Relaxed structures: Pt2Se3Te

One point defect at a time was put into Pt2Se3Te: Pt-on-Te antisite (site 2 of 2); Pt vacancy (next to 3 Se and 3 Te); Pt vacancy (next to 4 Se and 2 Te). The perfect cell has 36 atoms. Its lattice was held, and the atoms relaxed.

Pt2Se3Te (P1), relaxed in r2SCAN+D3(BJ):
36
Lattice="1.4033 -3.8169 -8.2766 -8.4115 3.8169 0.5557 1.4033 7.6338 -8.2766" pbc="T T T"
Te -2.184 5.727 -13.958
Se 0.38 3.817 -12.667
Pt -2.141 3.818 -12.151
Pt -2.141 7.634 -12.151
Te -4.75 3.818 -11.696
Te -4.75 7.635 -11.696
Se -2.127 1.909 -10.438
Se -2.127 5.725 -10.438
Se 1.352 -1.909 -9.887
Pt -4.605 1.908 -9.896
Se 1.352 1.908 -9.887
Pt -4.605 5.725 -9.896
Se 1.352 5.725 -9.887
Pt -4.605 9.542 -9.896
Se -4.477 -0.002 -8.215
Se -4.477 3.815 -8.215
Se -4.477 7.632 -8.215
Pt -6.942 0 -7.672
Se -0.987 0.001 -7.735
Pt -6.942 3.816 -7.672
Se -0.987 3.817 -7.735
Pt -6.942 7.633 -7.672
Se -0.987 7.634 -7.735
Pt -0.977 -1.908 -6.072
Pt -0.977 1.909 -6.072
Pt -0.977 5.726 -6.072
Se -6.869 1.907 -6.013
Se -6.869 5.724 -6.013
Se -6.869 9.541 -6.013
Te -3.588 1.91 -5.681
Te -3.588 5.727 -5.681
Se -1.023 0 -4.39
Se -1.023 3.817 -4.39
Pt -3.545 3.818 -3.874
Te -6.153 3.818 -3.419
Se -3.53 1.909 -2.162

Pt2Se3Te (P1), relaxed in rVV10:
36
Lattice="1.523 -3.9092 -8.3824 -8.5412 3.9092 0.6624 1.523 7.8184 -8.3824" pbc="T T T"
Te -2.056 5.865 -14.054
Se 0.582 3.909 -12.797
Pt -1.989 3.909 -12.211
Pt -1.989 7.818 -12.211
Te -4.656 3.91 -11.766
Te -4.656 7.819 -11.766
Se -1.985 1.954 -10.461
Se -1.985 5.863 -10.461
Se 1.47 -1.954 -10.074
Se 1.47 1.955 -10.074
Se 1.47 5.865 -10.074
Pt -4.538 1.955 -9.933
Pt -4.538 5.864 -9.933
Pt -4.539 9.773 -9.933
Se -4.458 -0.001 -8.219
Se -4.458 3.908 -8.219
Se -4.458 7.818 -8.219
Se -0.964 0 -7.849
Se -0.964 3.91 -7.849
Se -0.964 7.819 -7.849
Pt -6.988 0 -7.713
Pt -6.988 3.909 -7.713
Pt -6.988 7.819 -7.713
Pt -0.931 -1.955 -6.142
Pt -0.931 1.954 -6.142
Pt -0.931 5.864 -6.142
Se -6.922 1.954 -6.02
Se -6.922 5.863 -6.02
Se -6.922 9.772 -6.02
Te -3.579 1.955 -5.671
Te -3.579 5.865 -5.671
Se -0.941 -0.001 -4.414
Se -0.941 3.909 -4.414
Pt -3.512 3.909 -3.828
Te -6.179 3.91 -3.384
Se -3.508 1.954 -2.079

A neutral Pt-on-Te antisite (site 2 of 2) in Pt2Se3Te (P1), 36-atom cell, relaxed in r2SCAN+D3(BJ):
36
Lattice="1.4033 -3.8169 -8.2766 -8.4115 3.8169 0.5557 1.4033 7.6338 -8.2766" pbc="T T T"
Se -5.39 5.795 -14.276
Te -2.095 5.713 -13.865
Se 0.938 3.82 -12.648
Pt -2.183 3.824 -12.072
Pt -2.247 7.624 -12.086
Pt -4.932 7.632 -11.878
Te -4.865 3.864 -11.731
Se -2.193 1.911 -10.435
Se -2.265 5.755 -10.445
Pt -4.692 1.913 -9.951
Pt -4.726 5.775 -9.961
Pt -4.706 9.493 -9.965
Se 1.289 -1.898 -9.906
Se 1.274 1.931 -9.888
Se 1.281 5.698 -9.91
Se -4.512 -0.027 -8.323
Se -4.526 3.845 -8.305
Se -4.538 7.638 -8.299
Pt -6.947 -0.005 -7.719
Se -0.991 -0.008 -7.679
Pt -6.956 3.816 -7.693
Se -1.001 3.822 -7.675
Pt -6.967 7.642 -7.677
Se -0.962 7.635 -7.672
Pt -0.863 -1.912 -6.015
Se -6.801 1.851 -6.008
Pt -0.92 1.897 -6.027
Se -6.846 5.726 -6.034
Pt -0.854 5.739 -6.02
Te -3.55 1.885 -5.622
Te -3.467 5.751 -5.59
Se -0.897 -0.002 -4.346
Se -0.885 3.813 -4.349
Pt -3.542 3.808 -3.823
Te -6.21 3.775 -3.469
Se -3.653 1.867 -2.172

A neutral Pt-on-Te antisite (site 2 of 2) in Pt2Se3Te (P1), 36-atom cell, relaxed in rVV10:
36
Lattice="1.523 -3.9092 -8.3824 -8.5412 3.9092 0.6624 1.523 7.8184 -8.3824" pbc="T T T"
Te -1.99 5.852 -13.978
Se 1.093 3.912 -12.809
Pt -2.115 7.809 -12.161
Pt -2.035 3.917 -12.149
Pt -4.855 7.816 -11.936
Te -4.77 3.952 -11.781
Se -2.035 1.958 -10.471
Se -2.109 5.896 -10.482
Se 1.436 -1.946 -10.07
Se 1.422 1.975 -10.068
Se 1.426 5.837 -10.077
Pt -4.598 1.959 -9.966
Pt -4.633 5.912 -9.984
Pt -4.619 9.725 -9.986
Se -4.468 -0.024 -8.297
Se -4.48 3.933 -8.281
Se -4.496 7.822 -8.288
Se -0.957 -0.006 -7.812
Se -0.969 3.911 -7.805
Se -0.933 7.822 -7.806
Pt -6.985 3.908 -7.717
Pt -6.998 7.825 -7.704
Pt -0.84 -1.955 -6.105
Pt -0.891 1.942 -6.114
Pt -0.833 5.877 -6.112
Se -6.859 1.893 -5.992
Se -6.9 5.866 -6.027
Se -6.852 9.844 -5.982
Te -3.564 1.931 -5.633
Te -3.484 5.893 -5.6
Se -0.855 -0.002 -4.396
Se -0.848 3.906 -4.397
Pt -3.526 3.902 -3.797
Te -6.242 3.872 -3.413
Se -3.626 1.912 -2.105
Pt -8.499 3.904 0.642

A neutral Pt vacancy (next to 3 Se and 3 Te) in Pt2Se3Te (P1), 36-atom cell, relaxed in r2SCAN+D3(BJ):
35
Lattice="1.4033 -3.8169 -8.2766 -8.4115 3.8169 0.5557 1.4033 7.6338 -8.2766" pbc="T T T"
Te -2.163 5.81 -13.83
Se 0.434 3.794 -12.696
Pt -2.089 3.809 -12.093
Te -4.687 3.892 -11.628
Te -4.159 7.718 -11.637
Se -2.158 1.808 -10.47
Se -1.986 5.541 -10.243
Se 1.324 -1.868 -9.904
Pt -4.632 1.911 -9.897
Se 1.483 1.966 -9.894
Se 1.312 5.729 -9.895
Pt -4.445 5.789 -9.814
Pt -4.673 9.583 -9.848
Se -4.546 0.028 -8.201
Se -4.465 3.78 -8.146
Se -4.466 7.72 -8.1
Se -1.006 -0.028 -7.791
Se -1.029 3.817 -7.806
Se -1.052 7.637 -7.757
Pt -7.008 0.017 -7.695
Pt -6.945 3.837 -7.68
Pt -6.955 7.662 -7.656
Pt -0.992 -1.911 -6.092
Pt -1.037 1.883 -6.132
Pt -1.03 5.716 -6.112
Se -6.914 1.913 -6.034
Se -6.935 5.738 -6.006
Se -6.932 9.581 -6.011
Te -3.657 1.923 -5.848
Te -3.628 5.738 -5.66
Se -1.069 3.775 -4.462
Se -1.015 -0.021 -4.422
Pt -3.631 3.739 -3.94
Te -6.274 3.818 -3.427
Se -3.674 1.748 -2.323

A neutral Pt vacancy (next to 3 Se and 3 Te) in Pt2Se3Te (P1), 36-atom cell, relaxed in rVV10:
35
Lattice="1.523 -3.9092 -8.3824 -8.5412 3.9092 0.6624 1.523 7.8184 -8.3824" pbc="T T T"
Te -2.002 5.966 -13.93
Se 0.68 3.907 -12.823
Pt -1.96 3.941 -12.157
Te -4.549 7.824 -11.757
Te -4.66 3.938 -11.731
Se -2.01 1.935 -10.483
Se -1.97 5.739 -10.3
Se 1.447 -1.957 -10.097
Se 1.531 1.966 -10.083
Se 1.46 5.853 -10.095
Pt -4.563 1.946 -9.934
Pt -4.48 5.872 -9.879
Pt -4.552 9.788 -9.928
Se -4.488 -0.001 -8.226
Se -4.451 7.871 -8.158
Se -4.461 3.846 -8.144
Se -0.997 -0.033 -7.914
Se -0.997 3.931 -7.902
Se -0.991 7.813 -7.881
Pt -7.005 3.898 -7.732
Pt -6.998 7.825 -7.72
Pt -0.913 -1.969 -6.18
Pt -0.967 1.933 -6.176
Pt -0.926 5.868 -6.171
Se -6.93 1.936 -6.047
Se -6.984 5.858 -6.043
Se -6.928 9.777 -6.039
Te -3.6 1.951 -5.692
Te -3.566 5.904 -5.642
Se -0.887 -0.033 -4.476
Se -0.916 3.904 -4.458
Pt -3.533 3.9 -3.836
Te -6.248 3.906 -3.398
Se -3.55 2.027 -2.057
Pt -8.533 3.902 0.641

A neutral Pt vacancy (next to 4 Se and 2 Te) in Pt2Se3Te (P1), 36-atom cell, relaxed in r2SCAN+D3(BJ):
35
Lattice="1.4033 -3.8169 -8.2766 -8.4115 3.8169 0.5557 1.4033 7.6338 -8.2766" pbc="T T T"
Te -2.196 5.716 -13.989
Se 0.401 3.793 -12.726
Pt -2.124 3.812 -12.164
Pt -2.074 7.594 -12.198
Te -4.708 3.921 -11.644
Te -4.509 8.042 -11.255
Se -2.143 1.873 -10.476
Se -2.029 5.718 -10.447
Se 1.353 -1.899 -9.901
Pt -4.608 1.921 -9.902
Se 1.322 5.703 -9.889
Se 1.427 1.955 -9.84
Pt -4.497 5.813 -9.793
Se -4.488 0.018 -8.218
Se -4.46 3.806 -8.2
Se -4.45 7.558 -7.97
Se -0.987 -0.023 -7.808
Se -0.98 3.805 -7.793
Se -0.999 7.604 -7.795
Pt -6.939 -0.016 -7.709
Pt -6.928 3.813 -7.676
Pt -6.915 7.647 -7.628
Pt -0.99 -1.936 -6.144
Pt -1.017 1.882 -6.146
Pt -1.028 5.702 -6.126
Se -6.894 1.894 -6.041
Se -6.901 5.691 -5.957
Se -6.92 9.578 -5.994
Te -3.634 1.845 -5.772
Te -3.644 5.716 -5.706
Se -0.987 -0.029 -4.472
Se -1.116 3.77 -4.446
Pt -3.631 3.747 -3.894
Te -6.218 3.845 -3.463
Se -3.701 1.803 -2.193

A neutral Pt vacancy (next to 4 Se and 2 Te) in Pt2Se3Te (P1), 36-atom cell, relaxed in rVV10:
35
Lattice="1.523 -3.9092 -8.3824 -8.5412 3.9092 0.6624 1.523 7.8184 -8.3824" pbc="T T T"
Te -2.079 5.877 -14.068
Se 0.595 3.907 -12.83
Pt -1.983 3.914 -12.228
Te -4.638 3.944 -11.735
Te -4.578 7.988 -11.587
Se -1.952 1.957 -10.489
Se -1.937 5.868 -10.47
Se 1.444 -1.96 -10.089
Se 1.463 1.97 -10.045
Se 1.308 5.851 -10.037
Pt -4.529 1.948 -9.932
Pt -4.522 5.901 -9.891
Se -4.498 -0.008 -8.256
Se -4.479 3.899 -8.228
Se -4.479 7.793 -8.135
Se -0.982 -0.009 -7.878
Se -0.957 3.904 -7.862
Se -0.991 7.821 -7.876
Pt -7.001 3.901 -7.712
Pt -6.983 7.828 -7.687
Pt -7.008 11.716 -7.733
Pt -0.946 -1.961 -6.174
Pt -0.945 1.943 -6.17
Pt -0.957 5.868 -6.169
Se -6.937 1.941 -6.027
Se -6.929 5.821 -5.971
Se -6.946 9.809 -5.991
Te -3.603 1.922 -5.723
Te -3.622 5.878 -5.709
Se -0.911 -0.016 -4.455
Se -0.971 3.911 -4.455
Pt -3.476 0.008 -3.832
Pt -3.514 3.881 -3.831
Te -6.142 3.821 -3.313
Se -3.265 1.94 -2.135
